Relaxed structures: Ga3AlP2As2

A uniaxial stress strained Ga3AlP2As2 along [001]. Positive strain is tensile. Indices refer to the conventional cell of the ordered crystal (Pmm2). On the tetragonal axes of the simpler crystal in which Al and Ga aren't told apart, [001] is of the type <001>. The atoms and the rest of the lattice relaxed, so that the only stress is the imposed one.

Ga3AlP2As2 (Pmm2), relaxed in PBE (VASP):
{"group": "Pmm2", "cell": {"a": 3.978, "b": 3.979, "c": 11.23}, "sites": [["Al", "1d", 0.5, 0.5, 0.2454], ["As", "1c", 0.5, 0, 0.3743], ["As", "1c", 0.5, 0, 0.875], ["Ga", "1a", 0, 0, 0.0047], ["Ga", "1a", 0, 0, 0.5044], ["Ga", "1d", 0.5, 0.5, 0.7453], ["P", "1b", 0, 0.5, 0.126], ["P", "1b", 0, 0.5, 0.6249]]}

Ga3AlP2As2 (Pmm2), -1% uniaxial strain along [001], relaxed in PBE (VASP):
{"group": "Pmm2", "cell": {"a": 3.99, "b": 3.991, "c": 11.117}, "sites": [["Al", "1d", 0.5, 0.5, 0.2454], ["As", "1c", 0.5, 0, 0.3742], ["As", "1c", 0.5, 0, 0.875], ["Ga", "1a", 0, 0, 0.0048], ["Ga", "1a", 0, 0, 0.5044], ["Ga", "1d", 0.5, 0.5, 0.7453], ["P", "1b", 0, 0.5, 0.126], ["P", "1b", 0, 0.5, 0.6249]]}

Ga3AlP2As2 (Pmm2), +1% uniaxial strain along [001], relaxed in PBE (VASP):
{"group": "Pmm2", "cell": {"a": 3.966, "b": 3.967, "c": 11.342}, "sites": [["Al", "1d", 0.5, 0.5, 0.2455], ["As", "1c", 0.5, 0, 0.3744], ["As", "1c", 0.5, 0, 0.875], ["Ga", "1a", 0, 0, 0.0047], ["Ga", "1a", 0, 0, 0.5044], ["Ga", "1d", 0.5, 0.5, 0.7453], ["P", "1b", 0, 0.5, 0.1259], ["P", "1b", 0, 0.5, 0.6249]]}

Ga3AlP2As2 (Pmm2), +2% uniaxial strain along [001], relaxed in PBE (VASP):
{"group": "Pmm2", "cell": {"a": 3.955, "b": 3.956, "c": 11.454}, "sites": [["Al", "1d", 0.5, 0.5, 0.2455], ["As", "1c", 0.5, 0, 0.3744], ["As", "1c", 0.5, 0, 0.875], ["Ga", "1a", 0, 0, 0.0046], ["Ga", "1a", 0, 0, 0.5044], ["Ga", "1d", 0.5, 0.5, 0.7454], ["P", "1b", 0, 0.5, 0.1258], ["P", "1b", 0, 0.5, 0.6249]]}

Ga3AlP2As2 (Pmm2), +2% uniaxial strain along [001], other dimensions held, relaxed in PBE (VASP):
{"group": "Pmm2", "cell": {"a": 3.978, "b": 3.979, "c": 11.454}, "sites": [["Al", "1d", 0.5, 0.5, 0.2455], ["As", "1c", 0.5, 0, 0.3743], ["As", "1c", 0.5, 0, 0.875], ["Ga", "1a", 0, 0, 0.0046], ["Ga", "1a", 0, 0, 0.5043], ["Ga", "1d", 0.5, 0.5, 0.7454], ["P", "1b", 0, 0.5, 0.1259], ["P", "1b", 0, 0.5, 0.6249]]}
